Cs4Ga3BSe12 (P1)

This crystal was built from CsBSe3 (P21/c) by replacing 75% of the B by Ga in an ordered pattern.

GPAW relaxed the cell in PBE, with GPAW's PBE PAW data sets, plane waves to 450 eV, Gaussian smearing of 0.02 eV. That geometry also served for the hybrid HSE06@PBE (GPAW). A copy was also relaxed with the machine-learned potential SevenNet-0.

Computing times, on virtual CPUs of a shared server
Method | k-points | One run
PBE (GPAW) | 3×2×3 | 5 min on 2 CPUs
mBJ (VASP) | 3×2×3 | not given
HSE06@PBE (GPAW) | 2×1×2 | 68 s on 6 CPUs
SevenNet-0 | n/a | under 1 s on 1 CPU
One run is the wall time to compute the 20-atom cell from scratch, at fixed geometry with those k-points, plus any analysis of its bands, orbitals and charges, which differs between methods.

The HSE06@PBE k-mesh misses a band edge, which was reached by a step of 0.19 eV along the PBE bands.

The crystal is triclinic (P1). Its primitive cell in extended XYZ format, in Å:
20
Lattice="7.9208 -0.0293 -0.0142 -0.0518 13.2693 0.1595 -1.8631 0.0787 6.5316" pbc="T T T"
Ga 0.793 9.745 5.595
Ga 4.221 3.065 4.292
Ga 5.173 3.599 1.026
B 1.778 10.186 2.315
Se 0.001 9.098 2.395
Se 3.348 9.197 1.352
Se 5.723 5.606 2.32
Se 4.71 1.059 5.62
Se 2.429 10.903 4.146
Se -1.283 11.055 5.725
Se 2.5 4.4 5.391
Se 1.221 11.909 1.329
Se 3.413 2.323 2.133
Se 6.332 4.335 4.258
Se 7.255 2.274 0.986
Se 0.383 7.704 4.301
Cs 4.46 7.8 5.087
Cs 1.605 5.615 1.479
Cs 0.632 1.095 4.853
Cs 5.366 12.219 2.166

Method | Band gap (eV) | Formation energy (eV/atom) | Volume per atom (Å³) | Bulk modulus (GPa)
PBE | 1.61 | −0.750 | 34.30 | n/a
HSE06@PBE | 2.57 | n/a | n/a | n/a
SevenNet-0 | n/a | −0.743 | 34.49 | 10

In PBE the gap is nearly direct; the valence edge is mainly Se p; the conduction edge is mainly Se p.

At 0 K, SevenNet-0 finds no imaginary vibration in a supercell of 80 atoms. Its PBE energy of mixing from CsBSe3 and CsGaSe3 in the P21/c structure is +3 meV/atom.